Relaxed structures: PtPd5Si3

One point defect at a time was put into PtPd5Si3: Pd-on-Si antisite (next to 8 Pd and 1 Pt); Pt-on-Si antisite (next to 7 Pd and 2 Pt); Pd vacancy (site 1 of 3). The perfect cell has 36 atoms. Its lattice was held, and the atoms relaxed.

A neutral Pd-on-Si antisite (next to 8 Pd and 1 Pt) in PtPd5Si3 (Amm2), 36-atom cell, relaxed in r2SCAN:
36
Lattice="7.1176 0 0 3.5588 0 -6.4862 0 11.092 0" pbc="T T T"
Si 3.559 3.694 -6.458
Pd 3.559 1.369 -5.716
Pd 7.118 1.406 -5.606
Pd 3.559 9.623 -5.647
Pd 7.118 9.577 -5.646
Pt 3.559 5.582 -4.958
Pt 7.118 5.618 -5.012
Pd 5.39 3.409 -4.675
Pd 8.845 3.409 -4.675
Pd 5.325 7.826 -4.409
Pd 8.91 7.826 -4.409
Pd 5.369 10.928 -3.947
Pd 8.866 10.928 -3.947
Si 7.118 1.821 -3.266
Si 5.349 5.545 -3.305
Si 8.886 5.545 -3.305
Si 3.559 9.283 -3.266
Pd 3.559 1.846 -3.222
Si 7.118 9.243 -3.243
Pd 7.118 4.057 -2.443
Pd 3.559 4.246 -2.374
Pd 3.559 7.042 -2.394
Pd 7.118 6.993 -2.42
Pt 7.118 0.008 -1.73
Pt 3.559 10.959 -1.619
Pd 1.741 8.775 -1.155
Pd 5.376 8.775 -1.155
Pd 1.778 2.366 -1.087
Pd 5.34 2.366 -1.087
Pd 1.728 5.567 -0.721
Pd 5.389 5.567 -0.721
Si 3.559 3.707 -0.03
Si 3.559 7.388 -0.048
Si 7.118 7.38 -0.016
Si 1.781 11.081 -0.033
Si 5.337 11.081 -0.033

A neutral Pd-on-Si antisite (next to 8 Pd and 1 Pt) in PtPd5Si3 (Amm2), 36-atom cell, relaxed in PBEsol:
36
Lattice="7.0232 0 0 3.5116 0 -6.4539 0 11.105 0" pbc="T T T"
Si 3.512 3.687 -6.429
Pd 3.512 1.374 -5.684
Pd 7.023 1.414 -5.569
Pd 3.512 9.626 -5.612
Pd 7.023 9.589 -5.615
Pt 7.023 5.612 -4.983
Pt 3.512 5.572 -4.934
Pd 5.318 3.41 -4.637
Pd 8.728 3.41 -4.637
Pd 5.255 7.803 -4.43
Pd 8.791 7.803 -4.43
Pd 5.292 10.955 -3.922
Pd 8.754 10.955 -3.922
Si 5.28 5.554 -3.272
Si 8.767 5.554 -3.272
Si 7.023 1.842 -3.232
Pd 3.512 1.86 -3.21
Si 3.512 9.279 -3.238
Si 7.023 9.252 -3.225
Pd 7.023 4.074 -2.41
Pd 3.512 4.243 -2.352
Pd 3.512 7.048 -2.382
Pd 7.023 7.012 -2.404
Pt 7.023 0.013 -1.719
Pt 3.512 10.99 -1.618
Pd 1.721 8.821 -1.192
Pd 5.303 8.821 -1.192
Pd 1.754 2.337 -1.108
Pd 5.269 2.337 -1.108
Pd 1.711 5.586 -0.709
Pd 5.312 5.586 -0.709
Si 3.512 3.701 -0.027
Si 3.512 7.402 -0.041
Si 7.023 7.394 -0.011
Si 1.759 11.091 -0.015
Si 5.265 11.091 -0.015

A neutral Pt-on-Si antisite (next to 7 Pd and 2 Pt) in PtPd5Si3 (Amm2), 36-atom cell, relaxed in r2SCAN:
{"group": "Amm2", "cell": {"a": 11.092, "b": 7.118, "c": 12.972}, "sites": [["Pd", "2a", 0, 0, 0.0476], ["Pd", "2a", 0, 0, 0.579], ["Pd", "2b", 0.5, 0, 0.3055], ["Pd", "2b", 0.5, 0, 0.8031], ["Pd", "4c", 0.2149, 0, 0.3376], ["Pd", "4c", 0.2366, 0, 0.8206], ["Pd", "4c", 0.2955, 0, 0.0866], ["Pd", "4c", 0.2964, 0, 0.5942], ["Pd", "8f", 0.1341, 0.2391, 0.1843], ["Pd", "8f", 0.3689, 0.2471, 0.4359], ["Pt", "2a", 0, 0, 0.7893], ["Pt", "4d", 0, 0.1989, 0.3986], ["Pt", "4e", 0.5, 0.2457, 0.1312], ["Si", "2a", 0, 0, 0.2464], ["Si", "2b", 0.5, 0, 0.5051], ["Si", "2b", 0.5, 0, 0.998], ["Si", "8f", 0.1673, 0.2423, 0.504], ["Si", "8f", 0.3372, 0.238, 0.2479]]}

A neutral Pt-on-Si antisite (next to 7 Pd and 2 Pt) in PtPd5Si3 (Amm2), 36-atom cell, relaxed in PBEsol:
{"group": "Amm2", "cell": {"a": 11.105, "b": 7.023, "c": 12.908}, "sites": [["Pd", "2a", 0, 0, 0.0461], ["Pd", "2a", 0, 0, 0.5779], ["Pd", "2b", 0.5, 0, 0.3054], ["Pd", "2b", 0.5, 0, 0.8026], ["Pd", "4c", 0.2125, 0, 0.3392], ["Pd", "4c", 0.2337, 0, 0.8244], ["Pd", "4c", 0.2976, 0, 0.0883], ["Pd", "4c", 0.2995, 0, 0.5978], ["Pd", "8f", 0.1346, 0.2397, 0.1831], ["Pd", "8f", 0.3691, 0.2459, 0.4358], ["Pt", "2a", 0, 0, 0.787], ["Pt", "4d", 0, 0.1991, 0.3977], ["Pt", "4e", 0.5, 0.2443, 0.1316], ["Si", "2a", 0, 0, 0.2444], ["Si", "2b", 0.5, 0, 0.5052], ["Si", "2b", 0.5, 0, 0.9966], ["Si", "8f", 0.1683, 0.2434, 0.5023], ["Si", "8f", 0.3363, 0.2378, 0.248]]}

A neutral Pd vacancy (site 1 of 3) in PtPd5Si3 (Amm2), 36-atom cell, relaxed in r2SCAN:
35
Lattice="7.1176 0 0 3.5588 0 -6.4862 0 11.092 0" pbc="T T T"
Si 3.559 3.706 -6.479
Si 7.118 7.39 -6.481
Pd 7.118 1.46 -5.655
Pd 3.559 9.659 -5.627
Pd 7.118 9.66 -5.596
Pt 7.118 5.522 -4.983
Pt 3.559 5.583 -4.989
Pd 5.19 3.231 -4.543
Pd 9.045 3.231 -4.543
Pd 5.341 7.815 -4.413
Pd 8.894 7.815 -4.413
Pd 5.251 0.147 -4.028
Pd 8.984 0.147 -4.028
Si 3.559 1.802 -3.373
Si 7.118 1.808 -3.286
Si 5.327 5.512 -3.296
Si 8.908 5.512 -3.296
Si 7.118 9.223 -3.232
Si 3.559 9.268 -3.243
Pd 7.118 4.033 -2.484
Pd 3.559 4.011 -2.396
Pd 3.559 6.994 -2.377
Pd 7.118 6.976 -2.383
Pt 3.559 0.035 -1.735
Pt 7.118 0.003 -1.749
Pd 1.792 8.84 -1.174
Pd 5.326 8.84 -1.174
Pd 1.644 2.282 -1.024
Pd 5.473 2.282 -1.024
Pd 1.775 5.487 -0.743
Pd 5.342 5.487 -0.743
Si 1.74 0.033 -0.039
Si 5.377 0.033 -0.039
Si 3.559 3.687 -0.022
Si 7.118 7.402 -0.023

A neutral Pd vacancy (site 1 of 3) in PtPd5Si3 (Amm2), 36-atom cell, relaxed in PBEsol:
35
Lattice="7.0232 0 0 3.5116 0 -6.4539 0 11.105 0" pbc="T T T"
Si 3.512 3.686 -6.448
Si 7.023 7.407 -6.443
Pd 7.023 1.461 -5.611
Pd 3.512 9.655 -5.589
Pd 7.023 9.675 -5.565
Pt 7.023 5.515 -4.956
Pt 3.512 5.571 -4.965
Pd 5.131 3.245 -4.528
Pd 8.915 3.245 -4.528
Pd 5.275 7.787 -4.443
Pd 8.772 7.787 -4.443
Pd 5.18 0.129 -3.989
Pd 8.866 0.129 -3.989
Si 3.512 1.816 -3.335
Si 7.023 1.826 -3.256
Si 5.255 5.524 -3.264
Si 8.791 5.524 -3.264
Si 7.023 9.234 -3.216
Si 3.512 9.28 -3.214
Pd 7.023 4.048 -2.454
Pd 3.512 4.022 -2.375
Pd 3.512 7.016 -2.369
Pd 7.023 6.998 -2.372
Pt 3.512 0.046 -1.706
Pt 7.023 0.006 -1.738
Pd 1.768 8.882 -1.205
Pd 5.255 8.882 -1.205
Pd 1.636 2.258 -1.062
Pd 5.387 2.258 -1.062
Pd 1.756 5.513 -0.732
Pd 5.268 5.513 -0.732
Si 1.704 0.042 -0.01
Si 5.32 0.042 -0.01
Si 3.512 3.679 -0.015
Si 7.023 7.411 -0.018
